K3Tl3H4F2 (C2)

K3Tl3H4F2 was modelled from K3H2F (Immm) by replacing 50% of the K by Cs in an ordered pattern, then replacing Cs by Tl.

r2SCAN: meta-GGA DFT (our DFT code), gave the structure
PBEsol: plane-wave DFT (our DFT code), relaxed for itself
r2SCAN+D3(BJ)-ATM+SOC: meta-GGA DFT (our DFT code), relaxed for itself

Computing times, on virtual CPUs of a shared AMD EPYC server
Method | k-points | One run
r2SCAN (our DFT code) | 4×4×4 | 77 s on 1 CPU
r2SCAN (VASP) | 4×4×4 | not given
PBEsol (our DFT code) | 4×4×4 | 39 s on 1 CPU
r2SCAN+D3(BJ)-ATM+SOC (our DFT code) | 4×4×4 | 66 s on 2 CPUs
HSE12s (our DFT code) | 3×3×3 | 2 min on 1 CPU
One run is the wall time to compute the 12-atom cell from scratch, at fixed geometry with those k-points, plus any analysis of its bands, orbitals and charges, which differs between methods. Semilocal runs correct the energies, forces and stresses of HSE12s (our DFT code) for a coarse k-mesh, and a single run's time leaves them out.

An atom moved by 1.1 Å as the cell relaxed, so its bonds may not be those that it was built with. The cell's proportions changed by 29% as it relaxed. A machine-learned potential finds that this structure, once disturbed, distorts and gains at least 40 meV per atom.

The crystal is monoclinic (C2). Its primitive cell in extended XYZ format, in Å:
12
Lattice="4.3753 4.9845 0 4.3439 -4.9681 0 -2.1877 -2.4922 -5.973" pbc="T T T"
H 5.071 -2.436 -3.428
H 3.648 2.452 -3.428
H 2.74 -5.026 -2.341
H 1.604 0.058 -2.341
F 3.592 -2.382 -0.163
F 5.127 2.398 -0.163
K 2.188 2.492 -5.97
K 4.36 0.008 -0.076
K 4.36 0.008 -4.047
Tl 2.172 -2.484 -2.138
Tl 2.188 2.492 -1.904
Tl 0 0 -3.866

Method | Band gap (eV) | Formation energy (eV/atom) | Volume per atom (Å³) | Highest TO phonon at Γ (cm⁻¹)
r2SCAN | 0.17 | −0.761 | 21.60 | n/a
PBEsol | 0.00 | −0.672 | 20.77 | 833
r2SCAN+D3(BJ)-ATM+SOC | 0.00 | −0.755 | 20.85 | n/a

The hybrid HSE06 in our DFT code has no result, as it relaxes the crystal to another structure. The machine-learned potential SevenNet-0 has no result, as it relaxes the crystal to another structure.

At 0 K, PBEsol finds it unstable, with imaginary vibration at the zone centre (down to 252i cm⁻¹).